Relaxed structures: NbPd2

Biaxial strain was applied to NbPd2 in the (001) plane. Positive strain is tensile. The atoms and the rest of the lattice relaxed, so that the only stress is the imposed one.

NbPd2 (Immm), relaxed in r2SCAN:
{"group": "Immm", "cell": {"a": 2.832, "b": 3.924, "c": 8.413}, "sites": [["Nb", "2a", 0, 0, 0], ["Pd", "4i", 0, 0, 0.3337]]}

NbPd2 (Immm), relaxed in r2SCAN+SOC:
{"group": "Immm", "cell": {"a": 2.832, "b": 3.924, "c": 8.413}, "sites": [["Nb", "2a", 0, 0, 0], ["Pd", "4i", 0, 0, 0.3337]]}

NbPd2 (Immm), relaxed in HSE06:
{"group": "Immm", "cell": {"a": 2.831, "b": 3.902, "c": 8.391}, "sites": [["Nb", "2a", 0, 0, 0], ["Pd", "4i", 0, 0, 0.334]]}

NbPd2 (Immm), -1.2% biaxial strain in the (001) plane, relaxed in r2SCAN:
{"group": "Immm", "cell": {"a": 2.798, "b": 3.877, "c": 8.498}, "sites": [["Nb", "2a", 0, 0, 0], ["Pd", "4i", 0, 0, 0.3342]]}

NbPd2 (Immm), -1.2% biaxial strain in the (001) plane, relaxed in PBEsol:
{"group": "Immm", "cell": {"a": 2.773, "b": 3.861, "c": 8.431}, "sites": [["Nb", "2a", 0, 0, 0], ["Pd", "4i", 0, 0, 0.3342]]}

NbPd2 (Immm), -1.2% biaxial strain in the (001) plane, relaxed in r2SCAN+SOC:
{"group": "Immm", "cell": {"a": 2.798, "b": 3.877, "c": 8.499}, "sites": [["Nb", "2a", 0, 0, 0], ["Pd", "4i", 0, 0, 0.3342]]}

NbPd2 (Immm), -1.2% biaxial strain in the (001) plane, relaxed in HSE06:
{"group": "Immm", "cell": {"a": 2.796, "b": 3.856, "c": 8.481}, "sites": [["Nb", "2a", 0, 0, 0], ["Pd", "4i", 0, 0, 0.3346]]}

NbPd2 (Immm), +1.2% biaxial strain in the (001) plane, relaxed in r2SCAN:
{"group": "Immm", "cell": {"a": 2.865, "b": 3.971, "c": 8.335}, "sites": [["Nb", "2a", 0, 0, 0], ["Pd", "4i", 0, 0, 0.3331]]}

NbPd2 (Immm), +1.2% biaxial strain in the (001) plane, relaxed in PBEsol:
{"group": "Immm", "cell": {"a": 2.84, "b": 3.954, "c": 8.275}, "sites": [["Nb", "2a", 0, 0, 0], ["Pd", "4i", 0, 0, 0.3333]]}

NbPd2 (Immm), +1.2% biaxial strain in the (001) plane, relaxed in r2SCAN+SOC:
{"group": "Immm", "cell": {"a": 2.866, "b": 3.971, "c": 8.335}, "sites": [["Nb", "2a", 0, 0, 0], ["Pd", "4i", 0, 0, 0.3331]]}

NbPd2 (Immm), +1.2% biaxial strain in the (001) plane, relaxed in HSE06:
{"group": "Immm", "cell": {"a": 2.864, "b": 3.95, "c": 8.312}, "sites": [["Nb", "2a", 0, 0, 0], ["Pd", "4i", 0, 0, 0.3333]]}

NbPd2 (Immm), +2.4% biaxial strain in the (001) plane, relaxed in r2SCAN:
{"group": "Immm", "cell": {"a": 2.899, "b": 4.019, "c": 8.266}, "sites": [["Nb", "2a", 0, 0, 0], ["Pd", "4i", 0, 0, 0.3326]]}

NbPd2 (Immm), +2.4% biaxial strain in the (001) plane, relaxed in PBEsol:
{"group": "Immm", "cell": {"a": 2.874, "b": 4.001, "c": 8.209}, "sites": [["Nb", "2a", 0, 0, 0], ["Pd", "4i", 0, 0, 0.3328]]}

NbPd2 (Immm), +2.4% biaxial strain in the (001) plane, relaxed in r2SCAN+SOC:
{"group": "Immm", "cell": {"a": 2.9, "b": 4.018, "c": 8.266}, "sites": [["Nb", "2a", 0, 0, 0], ["Pd", "4i", 0, 0, 0.3326]]}

NbPd2 (Immm), +2.4% biaxial strain in the (001) plane, relaxed in HSE06:
{"group": "Immm", "cell": {"a": 2.898, "b": 3.997, "c": 8.242}, "sites": [["Nb", "2a", 0, 0, 0], ["Pd", "4i", 0, 0, 0.3327]]}

NbPd2 (Immm), +2.4% biaxial strain in the (001) plane, other dimensions held, relaxed in r2SCAN:
{"group": "Immm", "cell": {"a": 2.899, "b": 4.019, "c": 8.412}, "sites": [["Nb", "2a", 0, 0, 0], ["Pd", "4i", 0, 0, 0.3333]]}

NbPd2 (Immm), +2.4% biaxial strain in the (001) plane, other dimensions held, relaxed in PBEsol:
{"group": "Immm", "cell": {"a": 2.874, "b": 4.001, "c": 8.348}, "sites": [["Nb", "2a", 0, 0, 0], ["Pd", "4i", 0, 0, 0.3334]]}

NbPd2 (Immm), +2.4% biaxial strain in the (001) plane, other dimensions held, relaxed in r2SCAN+SOC:
{"group": "Immm", "cell": {"a": 2.9, "b": 4.018, "c": 8.412}, "sites": [["Nb", "2a", 0, 0, 0], ["Pd", "4i", 0, 0, 0.3333]]}

NbPd2 (Immm), +2.4% biaxial strain in the (001) plane, other dimensions held, relaxed in HSE06:
{"group": "Immm", "cell": {"a": 2.898, "b": 3.997, "c": 8.391}, "sites": [["Nb", "2a", 0, 0, 0], ["Pd", "4i", 0, 0, 0.3335]]}
